Relaxed structures: Sr3NSb

Biaxial strain was applied to Sr3NSb in the (001) plane. Positive strain is tensile. The atoms and the rest of the lattice relaxed, so that the only stress is the imposed one.

Sr3NSb (Pm-3m), relaxed in AM05 (VASP):
{"group": "Pm-3m", "cell": {"a": 5.157}, "sites": [["N", "1b", 0.5, 0.5, 0.5], ["Sb", "1a", 0, 0, 0], ["Sr", "3c", 0, 0.5, 0.5]]}

Sr3NSb (Pm-3m), relaxed in GAM (VASP):
{"group": "Pm-3m", "cell": {"a": 5.285}, "sites": [["N", "1b", 0.5, 0.5, 0.5], ["Sb", "1a", 0, 0, 0], ["Sr", "3c", 0, 0.5, 0.5]]}

Sr3NSb (Pm-3m), -1% biaxial strain in the (001) plane, relaxed in r2SCAN (VASP):
{"group": "P4/mmm", "cell": {"a": 5.143, "c": 5.215}, "sites": [["N", "1d", 0.5, 0.5, 0.5], ["Sb", "1a", 0, 0, 0], ["Sr", "1c", 0.5, 0.5, 0], ["Sr", "2e", 0, 0.5, 0.5]]}

Sr3NSb (Pm-3m), -1% biaxial strain in the (001) plane, relaxed in PBEsol (Quantum ESPRESSO):
{"group": "P4/mmm", "cell": {"a": 5.08, "c": 5.15}, "sites": [["N", "1d", 0.5, 0.5, 0.5], ["Sb", "1a", 0, 0, 0], ["Sr", "1c", 0.5, 0.5, 0], ["Sr", "2e", 0, 0.5, 0.5]]}

Sr3NSb (Pm-3m), -1% biaxial strain in the (001) plane, relaxed in AM05 (VASP):
{"group": "P4/mmm", "cell": {"a": 5.106, "c": 5.176}, "sites": [["N", "1d", 0.5, 0.5, 0.5], ["Sb", "1a", 0, 0, 0], ["Sr", "1c", 0.5, 0.5, 0], ["Sr", "2e", 0, 0.5, 0.5]]}

Sr3NSb (Pm-3m), -1% biaxial strain in the (001) plane, relaxed in GAM (VASP):
{"group": "P4/mmm", "cell": {"a": 5.232, "c": 5.311}, "sites": [["N", "1d", 0.5, 0.5, 0.5], ["Sb", "1a", 0, 0, 0], ["Sr", "1c", 0.5, 0.5, 0], ["Sr", "2e", 0, 0.5, 0.5]]}

Sr3NSb (Pm-3m), -2% biaxial strain in the (001) plane, relaxed in r2SCAN (VASP):
{"group": "P4/mmm", "cell": {"a": 5.091, "c": 5.236}, "sites": [["N", "1d", 0.5, 0.5, 0.5], ["Sb", "1a", 0, 0, 0], ["Sr", "1c", 0.5, 0.5, 0], ["Sr", "2e", 0, 0.5, 0.5]]}

Sr3NSb (Pm-3m), -2% biaxial strain in the (001) plane, relaxed in PBEsol (Quantum ESPRESSO):
{"group": "P4/mmm", "cell": {"a": 5.029, "c": 5.171}, "sites": [["N", "1d", 0.5, 0.5, 0.5], ["Sb", "1a", 0, 0, 0], ["Sr", "1c", 0.5, 0.5, 0], ["Sr", "2e", 0, 0.5, 0.5]]}

Sr3NSb (Pm-3m), -2% biaxial strain in the (001) plane, relaxed in AM05 (VASP):
{"group": "P4/mmm", "cell": {"a": 5.054, "c": 5.197}, "sites": [["N", "1d", 0.5, 0.5, 0.5], ["Sb", "1a", 0, 0, 0], ["Sr", "1c", 0.5, 0.5, 0], ["Sr", "2e", 0, 0.5, 0.5]]}

Sr3NSb (Pm-3m), -2% biaxial strain in the (001) plane, relaxed in GAM (VASP):
{"group": "P4/mmm", "cell": {"a": 5.179, "c": 5.335}, "sites": [["N", "1d", 0.5, 0.5, 0.5], ["Sb", "1a", 0, 0, 0], ["Sr", "1c", 0.5, 0.5, 0], ["Sr", "2e", 0, 0.5, 0.5]]}

Sr3NSb (Pm-3m), -3% biaxial strain in the (001) plane, relaxed in r2SCAN (VASP):
{"group": "P4/mmm", "cell": {"a": 5.039, "c": 5.258}, "sites": [["N", "1d", 0.5, 0.5, 0.5], ["Sb", "1a", 0, 0, 0], ["Sr", "1c", 0.5, 0.5, 0], ["Sr", "2e", 0, 0.5, 0.5]]}

Sr3NSb (Pm-3m), -3% biaxial strain in the (001) plane, relaxed in PBEsol (Quantum ESPRESSO):
{"group": "P4/mmm", "cell": {"a": 4.977, "c": 5.194}, "sites": [["N", "1d", 0.5, 0.5, 0.5], ["Sb", "1a", 0, 0, 0], ["Sr", "1c", 0.5, 0.5, 0], ["Sr", "2e", 0, 0.5, 0.5]]}

Sr3NSb (Pm-3m), -3% biaxial strain in the (001) plane, relaxed in AM05 (VASP):
{"group": "P4/mmm", "cell": {"a": 5.002, "c": 5.219}, "sites": [["N", "1d", 0.5, 0.5, 0.5], ["Sb", "1a", 0, 0, 0], ["Sr", "1c", 0.5, 0.5, 0], ["Sr", "2e", 0, 0.5, 0.5]]}

Sr3NSb (Pm-3m), -3% biaxial strain in the (001) plane, relaxed in GAM (VASP):
{"group": "P4/mmm", "cell": {"a": 5.126, "c": 5.359}, "sites": [["N", "1d", 0.5, 0.5, 0.5], ["Sb", "1a", 0, 0, 0], ["Sr", "1c", 0.5, 0.5, 0], ["Sr", "2e", 0, 0.5, 0.5]]}

Sr3NSb (Pm-3m), -3% biaxial strain in the (001) plane, other dimensions held, relaxed in r2SCAN (VASP):
{"group": "P4/mmm", "cell": {"a": 5.039, "c": 5.195}, "sites": [["N", "1d", 0.5, 0.5, 0.5], ["Sb", "1a", 0, 0, 0], ["Sr", "1c", 0.5, 0.5, 0], ["Sr", "2e", 0, 0.5, 0.5]]}

Sr3NSb (Pm-3m), -3% biaxial strain in the (001) plane, other dimensions held, relaxed in PBEsol (Quantum ESPRESSO):
{"group": "P4/mmm", "cell": {"a": 4.977, "c": 5.131}, "sites": [["N", "1d", 0.5, 0.5, 0.5], ["Sb", "1a", 0, 0, 0], ["Sr", "1c", 0.5, 0.5, 0], ["Sr", "2e", 0, 0.5, 0.5]]}

Sr3NSb (Pm-3m), -3% biaxial strain in the (001) plane, other dimensions held, relaxed in AM05 (VASP):
{"group": "P4/mmm", "cell": {"a": 5.002, "c": 5.157}, "sites": [["N", "1d", 0.5, 0.5, 0.5], ["Sb", "1a", 0, 0, 0], ["Sr", "1c", 0.5, 0.5, 0], ["Sr", "2e", 0, 0.5, 0.5]]}

Sr3NSb (Pm-3m), -3% biaxial strain in the (001) plane, other dimensions held, relaxed in GAM (VASP):
{"group": "P4/mmm", "cell": {"a": 5.126, "c": 5.285}, "sites": [["N", "1d", 0.5, 0.5, 0.5], ["Sb", "1a", 0, 0, 0], ["Sr", "1c", 0.5, 0.5, 0], ["Sr", "2e", 0, 0.5, 0.5]]}
